Relaxed structures: InGaO3

In InGaO3, every Ga atom was replaced by Al or Sc. Each began in the structure of InGaO3, and the atoms and the lattice relaxed within its symmetry.

InScO3 (C2/m), held on the lattice of InGaO3, relaxed in PBE (VASP):
{"group": "C2/m", "cell": {"a": 11.366, "b": 3.197, "c": 6.872, "beta": 104.84}, "sites": [["In", "4i", 0.1365, 0, 0.833], ["O", "4i", 0.021, 0.5, 0.8054], ["O", "4i", 0.1529, 0, 0.5256], ["O", "4i", 0.2099, 0, 0.1547], ["Sc", "4i", 0.1496, 0.5, 0.3395]]}
